Trigonal SnMgTiTe4 from first principles

SnMgTiTe4 was built from SnHgTiTe4 (R3m; itself made from SnSb2Te4 by substitution) by replacing Hg by Mg.

The geometry is from rVV10 (420 eV cutoff) under symmetry constraints.

Computing times, on virtual CPUs of a shared Intel Xeon (Granite Rapids) server
Method | k-points | One run
rVV10 | 10×10×10 | 1.9 min on 16 CPUs
One run is the wall time to compute the 7-atom cell from scratch, at fixed geometry with those k-points, plus any analysis of its bands, orbitals and charges, which differs between methods.

The density of states is a broadened average over interpolated bands, and can be 20% or more from the value at the Fermi level itself. Bulk SnMgTiTe4 was computed with parallel spins. At its relaxed geometry under rVV10, one antiparallel start ends within 15 meV per magnetic atom, so the true order is left open. The geometry comes from the rVV10 functional, which tends to make lattice constants too large, by up to about 3%.

data_SnMgTiTe4
_symmetry_space_group_name_H-M 'R3m'
_symmetry_Int_Tables_number 160
_cell_length_a 4.176
_cell_length_b 4.176
_cell_length_c 42.41
_cell_angle_alpha 90
_cell_angle_beta 90
_cell_angle_gamma 120
loop_
_atom_site_label
_atom_site_fract_x
_atom_site_fract_y
_atom_site_fract_z
Ti1 0 0 0.5725
Sn1 0 0 0.0024
Te1 0 0 0.1312
Te2 0 0 0.8704
Te3 0 0 0.2781
Te4 0 0 0.712
Mg1 0 0 0.4335

Formation energy (eV/atom): rVV10 gives −0.462
Spin moment per atom (μB): rVV10 gives 0.05
Volume per atom (Å³): rVV10 gives 30.50
Density of states at E_F (states/eV per atom): rVV10 gives 0.50

It has no band gap in rVV10, and the states at the Fermi level are mainly Ti d and Te p.